Magnetic moments of YErFe2O6 (Pmc21)

The starting structure is Materials Project mp-1216032.

Method
VASP relaxed the atoms and the lattice in PBE+U, with PBE PAW potentials (O, Fe_pv, Y_sv, Er_3), a 520 eV cutoff, Gaussian smearing of 0.05 eV, U = 5.3 eV on Fe d and 3×4×4 k-points along the computed cell's own vectors. r2SCAN was run once at that geometry, with no U, from the same starting spins. The spins are collinear and spin–orbit coupling is left out, so no moment has an orbital part. An atom's moment is the part within a sphere round it, so the atoms' moments needn't add up to the cell's. In a test, such moments on V to Ni lay typically 0.2 to 0.4 μB from measured ordered moments. In a test, a search of spin orders like the one below ended with antiparallel spins for three in four known antiferromagnets, and with parallel ones for seven in eight ferromagnets.

Computing times, on virtual CPUs of a shared Intel Xeon server
Method | k-points | Work | Runs | Total CPU time
PBE+U (VASP) | 3×4×4 | 1 cell of 20 atoms, relaxed | 6 | 96 min
r2SCAN (VASP) | 3×4×4 | 1 cell of 20 atoms, fixed geometry | 1 | 40 min
A total includes any relaxation, mostly from another method's geometry, and further runs for band edges, spin states, other properties or references, whose cells and meshes can differ.

The 4f electrons of Er are frozen in the core, as in Er³⁺, so no computed moment includes theirs. By Hund's rules the free ion has 9 μB, from spin and orbit together, and a crystal's field can lower that. The PBE+U formation energy is against the pure elements, each relaxed by the same method but with no U on Fe. It includes the fitted corrections of Wang et al. (2021) that the Materials Project uses: −0.687 eV for each O and −2.256 eV for each Fe. In a test on known compounds, such values lay typically 0.05 eV per atom from measured enthalpies, and over 0.18 in one case of ten. It doesn't show whether the crystal is stable against other compounds.

Results
Net spin moment of the 20-atom cell, without the 4f electrons of Er: PBE+U gives 0.00 μB, r2SCAN gives 0.00 μB
Formation energy: PBE+U gives −2.900 eV/atom
Volume: PBE+U gives 11.45 Å³ per atom

In PBE+U the state given has antiparallel spins that cancel, and a gap at the computed k-points. Its spins started with sizes of 5 μB on Fe. The crystal was first relaxed from a start with parallel spins, and two other patterns of signs were then tried at that geometry. The lower lay 169 meV per atom of Fe below the first state, so it was relaxed in its turn and is the one given. The first had parallel spins, with a net moment of 20.00 μB for this cell. An order that wasn't tried may lie lower. The relaxation kept the symmetry of the atoms and their starting spins. Any distortions of under 0.02 Å were then averaged out.

Structure
The crystal is orthorhombic (Pmc21). Its 20-atom cell in extended XYZ format, in Å:
20
Lattice="7.685 0 0 0 5.3008 0 0 0 5.6192" pbc="T T T"
O 0 4.583 2.569
O 0 0.717 5.378
O 3.842 3.337 3.064
O 3.842 1.963 0.255
O 6.215 2.958 4.523
O 1.47 2.343 1.713
O 2.4 5 1.097
O 5.285 0.301 3.907
O 5.285 5 1.097
O 2.4 0.301 3.907
O 1.47 2.958 4.523
O 6.215 2.343 1.713
Fe 5.753 1.329 5.617
Fe 1.932 3.971 2.808
Fe 1.932 1.329 5.617
Fe 5.753 3.971 2.808
Y 0 3.873 0.382
Y 0 1.428 3.191
Er 3.842 4.085 5.227
Er 3.842 1.216 2.417

Spin moments in μB, without the 4f electrons of Er, in the same order of atoms:
PBE+U: 0.00 0.00 0.00 0.00 0.01 0.01 −0.01 −0.01 0.01 0.01 −0.01 −0.01 4.22 4.22 −4.22 −4.22 0.00 0.00 0.00 0.00
r2SCAN: 0.00 0.00 0.00 0.00 0.01 0.01 −0.01 −0.01 0.01 0.01 −0.01 −0.01 4.01 4.01 −4.01 −4.01 0.00 0.00 0.00 0.00